Trigonal Zr3Mo2CrN6 from first principles

This crystal was derived from Hf3Mo2CrN6 (P3m1; itself made from MoN by substitution) by replacing Hf by Zr.

The geometry is from PBEsol (420 eV cutoff) under symmetry constraints. Single-point runs followed with r2SCAN. Values from the machine-learned potential SevenNet-0 follow a separate relaxation.

Computing times, on virtual CPUs of a shared Intel Xeon (Granite Rapids) server
Method | k-points | One run
PBEsol | 12×12×2 | 2 min on 2 CPUs
r2SCAN | 12×12×2 | 3.8 min on 1 CPU
HSE06 | 7×7×1 | 2 min on 4 CPUs
SevenNet-0 | n/a | under 1 s on 1 CPU
One run is the wall time to compute the 12-atom cell from scratch, at fixed geometry with those k-points, plus any analysis of its bands, orbitals and charges, which differs between methods.

A machine-learned potential finds that this structure, once disturbed, distorts and gains at least 11 meV per atom. The density of states is a broadened average over interpolated bands, and can be 20% or more from the value at the Fermi level itself. Bulk Zr3Mo2CrN6 was computed with parallel spins. At its relaxed geometry under PBEsol, the lower of two antiparallel starts ends about 110 meV per magnetic atom lower, so the moment, gap and stability given are not the ground state's.

The crystal is trigonal (P3m1). Its primitive cell in POSCAR format:
Zr3Mo2CrN6
1.0
1.4842 2.5707 0
1.4842 -2.5707 0
0 0 -16.8227
N Cr Mo Zr
6 1 2 3
Direct
0.6667 0.3333 0.1007
0.3333 0.6667 0.2402
0.6667 0.3333 0.4024
0.3333 0.6667 0.5843
0.6667 0.3333 0.746
0.3333 0.6667 0.9256
0 0 0.1705
0 0 0.3222
0 0 0.6654
0 0 0.0122
0 0 0.494
0 0 0.8366

Formation energy (eV/atom): PBEsol gives −0.976, SevenNet-0 gives −0.851
Spin moment per atom (μB): PBEsol gives 0.17, r2SCAN gives 0.20
Volume per atom (Å³): PBEsol gives 10.70, SevenNet-0 gives 10.86
Density of states within 0.4 eV of E_F (states/eV per atom): PBEsol gives 0.47, r2SCAN gives 0.36

It has no band gap in PBEsol, and the states at the Fermi level are mainly Mo d, Zr d and Cr d.

At 0 K, SevenNet-0 finds it unstable, with imaginary vibration at the zone centre (down to 96i cm⁻¹).